Relaxed structures: As4P3Br3

Sheets with different numbers of layers were taken from layered As4P3Br3, stacked as in the bulk. Each sheet stands free in vacuum, and its atoms and in-plane lattice relaxed.

A sheet of As4P3Br3 (Cm), 1 layer, relaxed in PBE+D3(BJ) (VASP):
10
Lattice="3.6022 0 0 -1.8011 12.0323 0 0 0 16.8753" pbc="T T F"
P 0 9.639 6.357
Br 0 3.562 6.696
As 1.801 11.187 6.944
As 1.801 6.271 7.999
As 1.801 3.762 8.639
As 0 9.11 8.625
Br 1.801 0.712 9.109
P 1.801 10.578 9.276
P 0 6.917 9.47
Br 0 3.914 10.578

A sheet of As4P3Br3 (Cm), 2 layers, relaxed in PBE+D3(BJ) (VASP):
20
Lattice="3.6154 0 0 -1.8077 11.972 0 0 0 22.645" pbc="T T F"
Br 0 3.229 6.538
P 0 9.305 6.495
As 1.808 10.835 7.116
As 1.808 5.913 7.937
As 1.808 3.39 8.489
As 0 8.734 8.747
Br 1.808 0.38 9.235
P 0 6.483 9.43
P 1.808 10.172 9.442
Br 0 3.54 10.411
P 1.808 6.191 12.202
As 0 7.831 12.246
Br 1.808 1.169 12.712
Br 1.808 9.981 13.801
As 0 3.654 14.187
As 1.808 6.404 14.532
As 0 1.137 14.646
P 0 8.011 14.664
P 1.808 4.312 15.653
Br 1.808 1.145 16.602
